Relaxed structures: Mg2TaN3

In Mg2TaN3, a fraction x of the Ta atoms was replaced by Nb. Every composition used one cell of 12 atoms with 2 of these sites, and the atoms and the lattice relaxed.

Mg2TaN3 (Cmc21), relaxed in OFR2 (VASP):
{"group": "Cmc2_1", "cell": {"a": 10.111, "b": 5.941, "c": 5.225}, "sites": [["Mg", "8b", 0.1696, 0.1611, 0.5018], ["N", "4a", 0, 0.3479, 0.6219], ["N", "8b", 0.1566, 0.1749, 0.1013], ["Ta", "4a", 0, 0.3322, 0.0015]]}

Mg4TaNbN6 (Cm), relaxed in PBEsol (our DFT code):
{"group": "Cm", "cell": {"a": 5.981, "b": 10.154, "c": 5.168, "beta": 90.0}, "sites": [["Mg", "4b", 0.1617, 0.1693, 0.5045], ["Mg", "4b", 0.3387, 0.3305, 0.0058], ["N", "2a", 0.1497, 0.5, 0.1196], ["N", "2a", 0.3488, 0, 0.621], ["N", "4b", 0.1754, 0.156, 0.0983], ["N", "4b", 0.3245, 0.3447, 0.5977], ["Nb", "2a", 0.1684, 0.5, 0.5035], ["Ta", "2a", 0.3324, 0, 0.0024]]}

Mg4TaNbN6 (Cm), relaxed in OFR2 (VASP):
{"group": "Cm", "cell": {"a": 5.962, "b": 10.123, "c": 5.181, "beta": 90.0}, "sites": [["Mg", "4b", 0.1617, 0.1694, 0.5036], ["Mg", "4b", 0.3387, 0.3305, 0.0048], ["N", "2a", 0.1516, 0.5, 0.1189], ["N", "2a", 0.3473, 0, 0.6199], ["N", "4b", 0.1745, 0.1569, 0.0999], ["N", "4b", 0.3252, 0.344, 0.5993], ["Nb", "2a", 0.169, 0.5, 0.5031], ["Ta", "2a", 0.332, 0, 0.002]]}

Mg2NbN3 (Cmcm), relaxed in r2SCAN (our DFT code):
{"group": "Cmcm", "cell": {"a": 10.583, "b": 6.388, "c": 4.347}, "sites": [["Mg", "8g", 0.171, 0.1594, 0.25], ["N", "4c", 0, 0.3539, 0.25], ["N", "8g", 0.1558, 0.1715, 0.75], ["Nb", "4c", 0, 0.3255, 0.75]]}

Mg2NbN3 (Cmcm), relaxed in PBEsol (our DFT code):
{"group": "Cmcm", "cell": {"a": 10.572, "b": 6.39, "c": 4.326}, "sites": [["Mg", "8g", 0.1709, 0.1591, 0.25], ["N", "4c", 0, 0.354, 0.25], ["N", "8g", 0.1557, 0.1718, 0.75], ["Nb", "4c", 0, 0.3267, 0.75]]}
